Relaxed structures: TiSn3S7Se

One point defect at a time was put into a sheet of TiSn3S7Se: Se-on-S antisite (site 3 of 5); Sn vacancy (next to 5 S and 1 Se). The perfect cell has 36 atoms. Its lattice was held, and the atoms relaxed.

A sheet of TiSn3S7Se, relaxed in r2SCAN:
36
Lattice="10.9498 6.3298 0 -10.9498 6.3298 0 0 0 16.0599" pbc="T T F"
S 0 2.096 6.529
S -5.427 5.283 6.537
S -1.873 5.283 6.537
S 1.873 5.283 6.537
S 5.427 5.283 6.537
S -7.3 8.437 6.526
S -3.65 8.426 6.529
S 0 8.437 6.526
S 3.65 8.426 6.529
S 7.3 8.437 6.526
S -1.777 11.613 6.537
S 1.777 11.613 6.537
Ti 0 0.039 7.737
Ti -3.65 6.369 7.737
Ti 3.65 6.369 7.737
Sn -1.848 3.144 8.041
Sn 1.848 3.144 8.041
Sn -7.3 6.345 8.01
Sn 0 6.345 8.01
Sn 7.3 6.345 8.01
Sn -5.498 9.474 8.041
Sn -1.801 9.474 8.041
Sn 1.801 9.474 8.041
Sn 5.498 9.474 8.041
S -7.3 4.22 9.433
S 0 4.22 9.433
S 7.3 4.22 9.433
S -9.224 7.317 9.371
S -5.376 7.317 9.371
S -1.924 7.317 9.371
S 1.924 7.317 9.371
S 5.376 7.317 9.371
S 9.224 7.317 9.371
Se -3.65 4.344 9.557
Se 3.65 4.344 9.557
Se 0 10.674 9.557

A neutral Se-on-S antisite (site 3 of 5) in a sheet of TiSn3S7Se, 36-atom cell, relaxed in r2SCAN:
36
Lattice="10.9498 6.3298 0 -10.9498 6.3298 0 0 0 16.0599" pbc="T T F"
S -3.645 2.109 6.518
S 3.645 2.109 6.518
S -5.422 5.284 6.519
S 5.422 5.284 6.519
S -3.648 8.42 6.511
S 0 8.429 6.522
S 3.648 8.42 6.511
S -1.773 11.616 6.52
S 1.773 11.616 6.52
S 0 2.104 6.555
S -1.864 5.278 6.562
S 1.864 5.278 6.562
Ti 0 0.04 7.741
Ti -3.646 6.368 7.738
Ti 3.646 6.368 7.738
Sn -7.292 6.338 7.989
Sn 7.292 6.338 7.989
Sn 0 6.368 8.034
Sn -5.488 9.472 8.018
Sn -1.804 9.485 8.021
Sn 1.804 9.485 8.021
Sn 5.488 9.472 8.018
Sn -1.87 3.132 8.061
Sn 1.87 3.132 8.061
S -7.3 4.219 9.416
S 7.3 4.219 9.416
S -9.209 7.293 9.369
S -5.379 7.32 9.357
S -1.941 7.342 9.371
S 1.941 7.342 9.371
S 5.379 7.32 9.357
S 9.209 7.293 9.369
Se 0 10.671 9.547
Se 0 4.218 9.621
Se -3.683 4.346 9.555
Se 3.683 4.346 9.555

A neutral Se-on-S antisite (site 3 of 5) in a sheet of TiSn3S7Se, 36-atom cell, relaxed in PBE:
36
Lattice="11.0282 6.3772 0 -11.0282 6.3772 0 0 0 16.0599" pbc="T T F"
S -3.671 2.124 6.506
S 0 2.118 6.54
S 3.671 2.124 6.506
S -5.458 5.325 6.507
S -1.881 5.319 6.547
S 1.881 5.319 6.547
S 5.458 5.325 6.507
S -3.674 8.483 6.498
S 0 8.492 6.512
S 3.674 8.483 6.498
S -1.782 11.703 6.508
S 1.782 11.703 6.508
Ti 0 0.038 7.683
Ti -3.671 6.412 7.68
Ti 3.671 6.412 7.68
Sn -7.344 6.392 8.009
Sn 7.344 6.392 8.009
Sn -5.531 9.537 8.036
Sn 5.531 9.537 8.036
Sn -1.812 9.551 8.041
Sn 1.812 9.551 8.041
Sn -1.889 3.15 8.077
Sn 1.889 3.15 8.077
Sn 0 6.423 8.052
S -7.352 4.252 9.442
S 7.352 4.252 9.442
S -9.297 7.336 9.377
S 9.297 7.336 9.377
S -5.395 7.362 9.366
S -1.977 7.383 9.379
S 1.977 7.383 9.379
S 5.395 7.362 9.366
Se 0 4.25 9.649
Se -3.708 4.408 9.566
Se 3.708 4.408 9.566
Se 0 10.78 9.56

A neutral Sn vacancy (next to 5 S and 1 Se) in a sheet of TiSn3S7Se, 36-atom cell, relaxed in r2SCAN:
35
Lattice="10.9498 6.3298 0 -10.9498 6.3298 0 0 0 16.0599" pbc="T T F"
S -3.678 8.232 6.305
S 1.883 5.567 6.403
S 0.096 1.997 6.503
S -3.592 2.095 6.531
S -9.127 5.305 6.493
S 3.705 8.435 6.529
S 0.042 8.536 6.486
S -1.806 11.582 6.529
S -5.316 5.277 6.575
S -1.817 5.315 6.602
S 5.289 5.243 6.657
S 3.45 2.126 6.891
Ti -0.031 0.133 7.701
Sn -5.4 9.296 7.732
Sn -1.989 9.392 7.661
Ti 3.409 6.338 7.825
Sn -1.646 3.092 7.927
Sn 0.067 6.428 7.94
Ti -3.63 6.213 8.016
Sn -7.228 6.286 7.975
Sn 7.236 6.323 8.035
Sn 5.541 9.408 7.992
Sn 1.925 9.588 7.957
S 9.204 7.285 9.338
S -1.842 7.518 9.311
S -3.698 10.442 9.314
S -7.102 4.232 9.449
S -5.314 7.342 9.399
S 5.37 7.277 9.401
S 1.909 7.56 9.391
S 0.313 4.44 9.542
Se -3.437 4.277 9.596
Se 2.499 4.429 9.631
S -9.479 6.677 9.588
Se 0.444 11.051 9.79

A neutral Sn vacancy (next to 5 S and 1 Se) in a sheet of TiSn3S7Se, 36-atom cell, relaxed in PBE:
35
Lattice="11.0282 6.3772 0 -11.0282 6.3772 0 0 0 16.0599" pbc="T T F"
S -3.732 8.299 6.273
S 1.92 5.6 6.371
S 0.053 8.597 6.436
S 0.12 1.974 6.522
S -3.608 2.108 6.512
S -5.372 5.34 6.538
S -9.195 5.362 6.508
S 3.744 8.527 6.473
S -1.805 11.673 6.513
S 5.331 5.278 6.647
S -1.841 5.36 6.565
S 3.401 2.208 7.06
Sn -2.002 9.46 7.631
Ti -0.039 0.111 7.731
Ti 3.477 6.461 7.72
Sn -5.425 9.351 7.779
Sn -1.661 3.097 7.943
Ti -3.639 6.245 7.934
Sn 0.069 6.488 7.909
Sn -7.267 6.335 8.015
Sn 7.285 6.366 8.045
Sn 5.597 9.489 7.99
Sn 1.926 9.665 7.962
S -1.866 7.575 9.286
S -3.718 10.512 9.34
S 5.379 7.329 9.392
S 9.269 7.303 9.366
S -5.298 7.353 9.415
S 1.975 7.587 9.368
S -7.15 4.249 9.471
Se -3.47 4.337 9.597
S 0.309 4.498 9.571
S -9.584 6.674 9.647
Se 2.479 4.522 9.66
Se 0.416 11.083 9.824
